La3SiN (Cmcm)

This crystal was built from Y3SiN (Cmcm) by replacing Y by La.

Structure relaxed by PBEsol in the program VASP. Relaxed separately: the machine-learned potential MACE-MPA-0.

Computing times, on virtual CPUs of a shared Intel Xeon server
Method | k-points | One run
PBEsol (VASP) | 10×10×4 | 4.3 min on 12 CPUs
r2SCAN (VASP) | 10×10×4 | 8.3 min on 8 CPUs
MACE-MPA-0 | n/a | under 1 s on 1 CPU
One run is the wall time to compute the 10-atom cell from scratch, at fixed geometry with those k-points, plus any analysis of its bands, orbitals and charges, which differs between methods.

The density of states is a broadened average over interpolated bands, and can be 20% or more from the value at the Fermi level itself.

The crystal is orthorhombic (Cmcm). Its primitive cell in extended XYZ format, in Å:
10
Lattice="5.2999 3.6241 0 -6.4199 0.0935 0 0 0 9.951" pbc="T T T"
N 0 0 0
N 0 0 4.976
Si -3.464 0.984 2.488
Si 2.344 2.734 7.463
La 4.687 3.44 2.488
La -5.807 0.278 7.463
La 0.989 2.325 0.462
La -2.108 1.392 9.489
La -2.108 1.392 5.438
La 0.989 2.325 4.514

Property | Method and value
Formation energy (eV/atom) | PBEsol gives −0.883, MACE-MPA-0 gives −0.873
Volume per atom (Å³) | PBEsol gives 23.65, MACE-MPA-0 gives 24.60
Bulk modulus (GPa) | MACE-MPA-0 gives 56
Density of states at E_F (states/eV per atom) | PBEsol gives 0.95

It has no band gap in PBEsol, and the states at the Fermi level are mainly La d.

At 0 K, MACE-MPA-0 finds no imaginary vibration in a supercell of 40 atoms.